Relaxed structures: In2S3

The crystal structure of In2S3 was changed from C2/m to C2/c or R-3c. The composition was held, and the atoms and the lattice relaxed within each structure's symmetry.

In2S3 (C2/m), relaxed in LDA (GPAW):
{"group": "C2/m", "cell": {"a": 6.453, "b": 11.187, "c": 6.481, "beta": 109.92}, "sites": [["In", "2a", 0, 0, 0], ["In", "2d", 0, 0.5, 0.5], ["In", "4g", 0, 0.3422, 0], ["S", "4i", 0.2443, 0.5, 0.2583], ["S", "8j", 0.2469, 0.3383, 0.7677]]}

In2S3 (C2/m), relaxed in r2SCAN+rVV10 (our DFT code):
{"group": "C2/m", "cell": {"a": 6.53, "b": 11.318, "c": 6.547, "beta": 109.85}, "sites": [["In", "2a", 0, 0, 0], ["In", "2d", 0, 0.5, 0.5], ["In", "4g", 0, 0.3415, 0], ["S", "4i", 0.2421, 0.5, 0.2573], ["S", "8j", 0.2474, 0.3386, 0.7679]]}

In2S3 (C2/m), relaxed in SCAN+rVV10 (VASP):
{"group": "C2/m", "cell": {"a": 6.529, "b": 11.316, "c": 6.539, "beta": 109.79}, "sites": [["In", "2a", 0, 0, 0], ["In", "2d", 0, 0.5, 0.5], ["In", "4g", 0, 0.3421, 0], ["S", "4i", 0.2417, 0.5, 0.2583], ["S", "8j", 0.2478, 0.3389, 0.7685]]}

In2S3 (C2/c), relaxed in r2SCAN (our DFT code):
{"group": "C2/c", "cell": {"a": 6.613, "b": 11.415, "c": 6.466, "beta": 108.59}, "sites": [["In", "4e", 0, 0.2482, 0.75], ["In", "4e", 0, 0.4065, 0.25], ["S", "4d", 0.25, 0.25, 0.5], ["S", "8f", 0.2287, 0.4094, 0.0052]]}

In2S3 (C2/c), relaxed in PBEsol (our DFT code):
{"group": "C2/c", "cell": {"a": 6.574, "b": 11.34, "c": 6.425, "beta": 108.49}, "sites": [["In", "4e", 0, 0.249, 0.75], ["In", "4e", 0, 0.4072, 0.25], ["S", "4d", 0.25, 0.25, 0.5], ["S", "8f", 0.2302, 0.4101, 0.0042]]}
